RbMoTeO6 (P-31m)

This crystal was built from RbMoTeO6 (P312) by rearranging the Mo and Te atoms into a pattern of space group P-31m.

We optimised the atoms and lattice with plane-wave r2SCAN in VASP, keeping the symmetry. For comparison we relaxed it with PBEsol (VASP).

Computing times, on virtual CPUs of a shared Intel Xeon server
Method | k-points | One run
r2SCAN (VASP) | 7×7×3 | not given
r2SCAN (GPAW) | 7×7×3 | 46 min on 8 CPUs
PBEsol (VASP) | 7×7×3 | not given
HSE06 (VASP) | 4×4×2 | not given
PBEsol+DMFT (w2dynamics) | 8×8×4 | not given
One run is the wall time to compute the 18-atom cell from scratch, at fixed geometry with those k-points, plus any analysis of its bands, orbitals and charges, which differs between methods. DMFT's k-points and times are for primitive cells, which can have fewer atoms, and one run covers its bands and all the iterations of its loop.

A machine-learned potential finds that this structure, once disturbed, distorts and gains at least 27 meV per atom. r2SCAN tends to overstate a metal's moments. The density of states is a broadened average over interpolated bands, and can be 20% or more from the value at the Fermi level itself. The spins were started parallel, and another order may lie lower.

The crystal is trigonal (P-31m). Its primitive cell in extended XYZ format, in Å:
18
Lattice="5.3543 0 0 -2.6771 4.6369 0 0 0 12.2921" pbc="T T T"
O -0.397 4.609 4.183
O -0.601 4.609 10.313
O 4.214 1.946 4.183
O 4.316 1.77 10.313
O 1.537 2.635 4.183
O 1.639 2.811 10.313
O 3.817 2.635 1.963
O 3.715 2.811 8.125
O 0.397 4.609 1.963
O 0.601 4.609 8.125
O 1.14 1.946 1.963
O 1.038 1.77 8.125
Rb 2.677 4.609 0.169
Rb 2.677 4.609 5.977
Mo 0 3.063 3.073
Mo 2.677 1.518 3.073
Te 0 3.063 9.219
Te 2.677 1.518 9.219

Formation energy (eV/atom): r2SCAN gives −1.688, PBEsol gives −1.630
Spin moment per atom (μB): r2SCAN gives 0.06, PBEsol gives 0.04
Volume per atom (Å³): r2SCAN gives 16.95, PBEsol gives 16.92
Density of states within 0.4 eV of E_F (states/eV per atom): r2SCAN gives 0.22, PBEsol gives 0.28

It has no band gap in r2SCAN, and the states at the Fermi level are mainly Mo d and O p. r2SCAN-L in the program VASP has no result, as it failed a test of convergence. Dynamical mean-field theory (PBEsol+DMFT in w2dynamics; U = 3.7 eV and J = 0.53 eV on Mo d; a static U of 8 eV on O p and 2 eV on Te p) describes the paramagnet at 600 K. Such results depend on U and J, and some true Mott insulators stay metals. The paramagnet is a metal whose quasiparticles are damped, so its mass enhancement is rough. It has a mass enhancement of 1.5 and no large unscreened d moment.

At 0 K, the machine-learned potential SevenNet-0 finds it unstable, with imaginary vibration at the zone centre (down to 262i cm⁻¹). In r2SCAN another ordering, of space group P312, lies 37 meV/atom lower.